Relaxed structures: KMgSb

In KMgSb, a fraction x of the Sb atoms was replaced by P. Every composition used one cell of 12 atoms with 4 of these sites, and the atoms and the lattice relaxed.

K2Mg2SbP (Imma), relaxed in LDA (Quantum ESPRESSO):
{"group": "Imma", "cell": {"a": 6.395, "b": 6.478, "c": 15.491}, "sites": [["K", "4e", 0, 0.25, 0.0676], ["K", "4e", 0, 0.25, 0.5765], ["Mg", "8g", 0.25, 0.0145, 0.75], ["P", "4e", 0, 0.25, 0.839], ["Sb", "4e", 0, 0.25, 0.356]]}

KMgP (P4/nmm), relaxed in LDA (Quantum ESPRESSO):
{"group": "P4/nmm", "origin": 2, "cell": {"a": 4.359, "c": 7.377}, "sites": [["K", "2c", 0.25, 0.25, 0.3606], ["Mg", "2a", 0.25, 0.75, 0], ["P", "2c", 0.25, 0.25, 0.8091]]}
